Relaxed structures: SnSiS2Se2

In strained SnSiS2Se2, one Si atom in 5 was replaced by Al, Ga or Bi. All runs used one cell of 30 atoms, in which the atoms and the lattice normal to the strained plane relaxed.

SnSiS2Se2 (C2), under +3% of biaxial strain in the (001) plane ({110} on the underlying tetragonal axes), relaxed in PBEsol:
{"group": "C2", "cell": {"a": 8.036, "b": 9.732, "c": 5.697, "beta": 132.54}, "sites": [["S", "4c", 0.2266, 0.1172, 0.9995], ["Se", "4c", 0.2125, 0.8826, 0.4669], ["Si", "2a", 0, 0.0031, 0], ["Sn", "2b", 0, 0.2473, 0.5]]}

Al substituting for Si in SnSiS2Se2 (C2), under +3% of biaxial strain in the (001) plane ({110} on the underlying tetragonal axes), 1 in 5, spin-polarized, relaxed in PBEsol:
{"group": "C2", "cell": {"a": 17.796, "b": 9.732, "c": 12.886, "beta": 132.83}, "sites": [["Al", "2a", 0, 0.9918, 0], ["S", "4c", 0.0486, 0.875, 0.904], ["S", "4c", 0.0538, 0.3824, 0.8891], ["S", "4c", 0.1473, 0.3795, 0.7098], ["S", "4c", 0.1528, 0.8865, 0.6891], ["S", "4c", 0.2436, 0.8882, 0.5049], ["Se", "4c", 0.0416, 0.6175, 0.3749], ["Se", "4c", 0.0556, 0.1226, 0.4217], ["Se", "4c", 0.1489, 0.127, 0.1814], ["Se", "4c", 0.156, 0.6176, 0.2221], ["Se", "4c", 0.2492, 0.6078, 0.9836], ["Si", "4c", 0.1022, 0.4942, 0.8009], ["Si", "4c", 0.1988, 0.9995, 0.5981], ["Sn", "2b", 0, 0.7535, 0.5], ["Sn", "4c", 0.1035, 0.2553, 0.3026], ["Sn", "4c", 0.1984, 0.7492, 0.0953]]}

Ga substituting for Si in SnSiS2Se2 (C2), under +3% of biaxial strain in the (001) plane ({110} on the underlying tetragonal axes), 1 in 5, spin-polarized, relaxed in PBEsol:
{"group": "C2", "cell": {"a": 17.776, "b": 9.732, "c": 12.89, "beta": 132.81}, "sites": [["Ga", "2a", 0, 0.9938, 0], ["S", "4c", 0.0483, 0.8727, 0.9032], ["S", "4c", 0.0541, 0.3823, 0.8892], ["S", "4c", 0.1476, 0.3796, 0.7099], ["S", "4c", 0.1534, 0.8856, 0.6886], ["S", "4c", 0.2436, 0.8885, 0.5041], ["Se", "4c", 0.0408, 0.6182, 0.3736], ["Se", "4c", 0.0553, 0.1224, 0.421], ["Se", "4c", 0.15, 0.1291, 0.182], ["Se", "4c", 0.1559, 0.6174, 0.2223], ["Se", "4c", 0.25, 0.6074, 0.9843], ["Si", "4c", 0.1029, 0.4942, 0.8015], ["Si", "4c", 0.1988, 0.9998, 0.5973], ["Sn", "2b", 0, 0.7533, 0.5], ["Sn", "4c", 0.1035, 0.2561, 0.3028], ["Sn", "4c", 0.1985, 0.7483, 0.0956]]}

Bi substituting for Si in SnSiS2Se2 (C2), under +3% of biaxial strain in the (001) plane ({110} on the underlying tetragonal axes), 1 in 5, spin-polarized, relaxed in PBEsol:
{"group": "C2", "cell": {"a": 18.089, "b": 9.732, "c": 13.09, "beta": 133.48}, "sites": [["Bi", "2a", 0, 0.9962, 0], ["S", "4c", 0.0291, 0.6139, 0.6824], ["S", "4c", 0.066, 0.1277, 0.7109], ["S", "4c", 0.154, 0.1503, 0.1023], ["S", "4c", 0.1665, 0.6152, 0.1173], ["S", "4c", 0.2438, 0.5973, 0.5054], ["Se", "4c", 0.0406, 0.8474, 0.2116], ["Se", "4c", 0.0618, 0.3849, 0.2204], ["Se", "4c", 0.1364, 0.3705, 0.5817], ["Se", "4c", 0.1641, 0.8834, 0.6258], ["Se", "4c", 0.2351, 0.9074, 0.9886], ["Si", "4c", 0.104, 0.4964, 0.4078], ["Si", "4c", 0.1986, 0.0106, 0.8017], ["Sn", "2b", 0, 0.7495, 0.5], ["Sn", "4c", 0.107, 0.2649, 0.9018], ["Sn", "4c", 0.205, 0.7323, 0.3158]]}
